Relaxed structures: Ba5Pd2Sn

In Ba5Pd2Sn, one Pd atom in 8 was replaced by Cu or In. All runs used one cell of 32 atoms, in which the atoms and the lattice relaxed.

Ba5Pd2Sn (Fmmm), relaxed in r2SCAN (our DFT code):
{"group": "Fmmm", "cell": {"a": 12.301, "b": 12.359, "c": 16.008}, "sites": [["Ba", "8e", 0.25, 0.25, 0], ["Ba", "16m", 0, 0.1736, 0.3633], ["Ba", "16n", 0.1736, 0, 0.1359], ["Pd", "8g", 0.1161, 0, 0.5], ["Pd", "8h", 0, 0.1173, 0], ["Sn", "8f", 0.25, 0.25, 0.25]]}

Ba5Pd2Sn (Fmmm), relaxed in N12 (VASP):
{"group": "Fmmm", "cell": {"a": 12.343, "b": 12.345, "c": 15.654}, "sites": [["Ba", "8e", 0.25, 0.25, 0], ["Ba", "16m", 0, 0.1701, 0.1373], ["Ba", "16n", 0.1704, 0, 0.3624], ["Pd", "8g", 0.1179, 0, 0], ["Pd", "8h", 0, 0.1176, 0.5], ["Sn", "8f", 0.25, 0.25, 0.25]]}

Ba5Pd2Sn (Fmmm), relaxed in HSE06 (our DFT code):
{"group": "Fmmm", "cell": {"a": 12.357, "b": 12.483, "c": 16.009}, "sites": [["Ba", "8e", 0.25, 0.25, 0], ["Ba", "16m", 0, 0.171, 0.3623], ["Ba", "16n", 0.1725, 0, 0.1368], ["Pd", "8g", 0.1182, 0, 0.5], ["Pd", "8h", 0, 0.1176, 0], ["Sn", "8f", 0.25, 0.25, 0.25]]}

Cu substituting for Pd in Ba5Pd2Sn (Fmmm), 1 in 8, relaxed in r2SCAN (our DFT code):
{"group": "Amm2", "cell": {"a": 12.335, "b": 15.998, "c": 12.404}, "sites": [["Ba", "4c", 0.2473, 0, 0.5009], ["Ba", "4c", 0.2527, 0, 0.999], ["Ba", "4d", 0, 0.1354, 0.9241], ["Ba", "4d", 0, 0.1364, 0.5777], ["Ba", "4e", 0.5, 0.1371, 0.4196], ["Ba", "4e", 0.5, 0.1384, 0.0754], ["Ba", "8f", 0.1734, 0.1345, 0.25], ["Ba", "8f", 0.3228, 0.1383, 0.752], ["Cu", "2b", 0.5, 0, 0.6435], ["Pd", "2a", 0, 0, 0.1345], ["Pd", "2a", 0, 0, 0.3679], ["Pd", "2b", 0.5, 0, 0.8528], ["Pd", "4c", 0.1171, 0, 0.7509], ["Pd", "4c", 0.3846, 0, 0.2489], ["Sn", "8f", 0.2487, 0.2496, 0.5002]]}

Cu substituting for Pd in Ba5Pd2Sn (Fmmm), 1 in 8, relaxed in PBEsol (our DFT code):
{"group": "Amm2", "cell": {"a": 12.109, "b": 15.74, "c": 12.09}, "sites": [["Ba", "4c", 0.2474, 0, 0.5004], ["Ba", "4c", 0.2505, 0, 0.9992], ["Ba", "4d", 0, 0.1343, 0.9224], ["Ba", "4d", 0, 0.135, 0.5775], ["Ba", "4e", 0.5, 0.136, 0.0764], ["Ba", "4e", 0.5, 0.1364, 0.42], ["Ba", "8f", 0.1727, 0.1336, 0.2499], ["Ba", "8f", 0.3248, 0.137, 0.7519], ["Cu", "2b", 0.5, 0, 0.6413], ["Pd", "2a", 0, 0, 0.1315], ["Pd", "2a", 0, 0, 0.3687], ["Pd", "2b", 0.5, 0, 0.8576], ["Pd", "4c", 0.1194, 0, 0.7504], ["Pd", "4c", 0.3831, 0, 0.2499], ["Sn", "8f", 0.2484, 0.2498, 0.5003]]}

Cu substituting for Pd in Ba5Pd2Sn (Fmmm), 1 in 8, relaxed in N12 (VASP):
{"group": "Amm2", "cell": {"a": 12.352, "b": 15.778, "c": 12.321}, "sites": [["Ba", "4c", 0.2467, 0, 0.5002], ["Ba", "4c", 0.2489, 0, 0.9994], ["Ba", "4d", 0, 0.1375, 0.5799], ["Ba", "4d", 0, 0.1375, 0.9214], ["Ba", "4e", 0.5, 0.1375, 0.0765], ["Ba", "4e", 0.5, 0.1379, 0.4179], ["Ba", "8f", 0.1703, 0.1363, 0.2499], ["Ba", "8f", 0.3263, 0.139, 0.7523], ["Cu", "2b", 0.5, 0, 0.6397], ["Pd", "2a", 0, 0, 0.1327], ["Pd", "2a", 0, 0, 0.3683], ["Pd", "2b", 0.5, 0, 0.8564], ["Pd", "4c", 0.1171, 0, 0.7508], ["Pd", "4c", 0.383, 0, 0.2494], ["Sn", "8f", 0.2494, 0.2496, 0.5008]]}

Cu substituting for Pd in Ba5Pd2Sn (Fmmm), 1 in 8, relaxed in HSE06 (our DFT code):
{"group": "Amm2", "cell": {"a": 12.459, "b": 16.037, "c": 12.435}, "sites": [["Ba", "4c", 0.2469, 0, 0.5011], ["Ba", "4c", 0.2506, 0, 0.9985], ["Ba", "4d", 0, 0.1364, 0.9232], ["Ba", "4d", 0, 0.1368, 0.5782], ["Ba", "4e", 0.5, 0.1377, 0.418], ["Ba", "4e", 0.5, 0.138, 0.0755], ["Ba", "8f", 0.1725, 0.1358, 0.2499], ["Ba", "8f", 0.3237, 0.1398, 0.7523], ["Cu", "2b", 0.5, 0, 0.6415], ["Pd", "2a", 0, 0, 0.1337], ["Pd", "2a", 0, 0, 0.3688], ["Pd", "2b", 0.5, 0, 0.8552], ["Pd", "4c", 0.1167, 0, 0.7513], ["Pd", "4c", 0.3835, 0, 0.2489], ["Sn", "8f", 0.2486, 0.2497, 0.5006]]}

In substituting for Pd in Ba5Pd2Sn (Fmmm), 1 in 8, relaxed in r2SCAN (our DFT code):
{"group": "Amm2", "cell": {"a": 12.4, "b": 16.052, "c": 12.461}, "sites": [["Ba", "4c", 0.2443, 0, 0.4968], ["Ba", "4c", 0.264, 0, 0.0016], ["Ba", "4d", 0, 0.132, 0.926], ["Ba", "4d", 0, 0.1379, 0.575], ["Ba", "4e", 0.5, 0.1391, 0.4167], ["Ba", "4e", 0.5, 0.1422, 0.0777], ["Ba", "8f", 0.1709, 0.1345, 0.2494], ["Ba", "8f", 0.3138, 0.1393, 0.751], ["In", "2b", 0.5, 0, 0.6364], ["Pd", "2a", 0, 0, 0.1356], ["Pd", "2a", 0, 0, 0.3687], ["Pd", "2b", 0.5, 0, 0.8641], ["Pd", "4c", 0.1135, 0, 0.7513], ["Pd", "4c", 0.3858, 0, 0.2481], ["Sn", "8f", 0.2468, 0.2485, 0.0018]]}

In substituting for Pd in Ba5Pd2Sn (Fmmm), 1 in 8, relaxed in PBEsol (our DFT code):
{"group": "Amm2", "cell": {"a": 12.18, "b": 15.732, "c": 12.192}, "sites": [["Ba", "4c", 0.2434, 0, 0.4971], ["Ba", "4c", 0.2581, 0, 0.0007], ["Ba", "4d", 0, 0.1326, 0.925], ["Ba", "4d", 0, 0.1366, 0.5764], ["Ba", "4e", 0.5, 0.1393, 0.414], ["Ba", "4e", 0.5, 0.1403, 0.0766], ["Ba", "8f", 0.1707, 0.1331, 0.249], ["Ba", "8f", 0.3156, 0.1391, 0.7531], ["In", "2b", 0.5, 0, 0.635], ["Pd", "2a", 0, 0, 0.1318], ["Pd", "2a", 0, 0, 0.3698], ["Pd", "2b", 0.5, 0, 0.866], ["Pd", "4c", 0.1156, 0, 0.7522], ["Pd", "4c", 0.3843, 0, 0.2476], ["Sn", "8f", 0.2462, 0.2498, 0.0024]]}

In substituting for Pd in Ba5Pd2Sn (Fmmm), 1 in 8, relaxed in N12 (VASP):
{"group": "Amm2", "cell": {"a": 12.388, "b": 15.744, "c": 12.456}, "sites": [["Ba", "4c", 0.2448, 0, 0.4984], ["Ba", "4c", 0.2562, 0, 0.0018], ["Ba", "4d", 0, 0.1358, 0.9229], ["Ba", "4d", 0, 0.1378, 0.5795], ["Ba", "4e", 0.5, 0.1399, 0.4113], ["Ba", "4e", 0.5, 0.1432, 0.0789], ["Ba", "8f", 0.1689, 0.1357, 0.2502], ["Ba", "8f", 0.3199, 0.1406, 0.7534], ["In", "2b", 0.5, 0, 0.632], ["Pd", "2a", 0, 0, 0.1332], ["Pd", "2a", 0, 0, 0.368], ["Pd", "2b", 0.5, 0, 0.8607], ["Pd", "4c", 0.116, 0, 0.7525], ["Pd", "4c", 0.3835, 0, 0.2464], ["Sn", "8f", 0.2474, 0.2497, 0.0021]]}

In substituting for Pd in Ba5Pd2Sn (Fmmm), 1 in 8, relaxed in HSE06 (our DFT code):
{"group": "Amm2", "cell": {"a": 12.529, "b": 16.102, "c": 12.503}, "sites": [["Ba", "4c", 0.2451, 0, 0.4988], ["Ba", "4c", 0.2596, 0, 0.0001], ["Ba", "4d", 0, 0.1334, 0.9252], ["Ba", "4d", 0, 0.1384, 0.5762], ["Ba", "4e", 0.5, 0.1384, 0.4173], ["Ba", "4e", 0.5, 0.1413, 0.0792], ["Ba", "8f", 0.1704, 0.1357, 0.2496], ["Ba", "8f", 0.3153, 0.1405, 0.7506], ["In", "2b", 0.5, 0, 0.6381], ["Pd", "2a", 0, 0, 0.1356], ["Pd", "2a", 0, 0, 0.3691], ["Pd", "2b", 0.5, 0, 0.8646], ["Pd", "4c", 0.1142, 0, 0.75], ["Pd", "4c", 0.383, 0, 0.248], ["Sn", "8f", 0.2476, 0.2481, 0.0006]]}
